Relaxed structures: Sn3GeO8

In Sn3GeO8, every Sn atom was replaced by Si, Ti or Zr. Each began in the structure of Sn3GeO8, and the atoms and the lattice relaxed within its symmetry.

Zr3GeO8 (Immm), held on the lattice of Sn3GeO8, relaxed in PBE (VASP):
{"group": "Immm", "cell": {"a": 6.32, "b": 6.715, "c": 6.732}, "sites": [["Ge", "2a", 0, 0, 0], ["O", "4g", 0, 0.294, 0], ["O", "4h", 0, 0.197, 0.5], ["O", "8m", 0.2287, 0, 0.1882], ["Zr", "2b", 0, 0.5, 0.5], ["Zr", "4f", 0.2494, 0, 0.5]]}
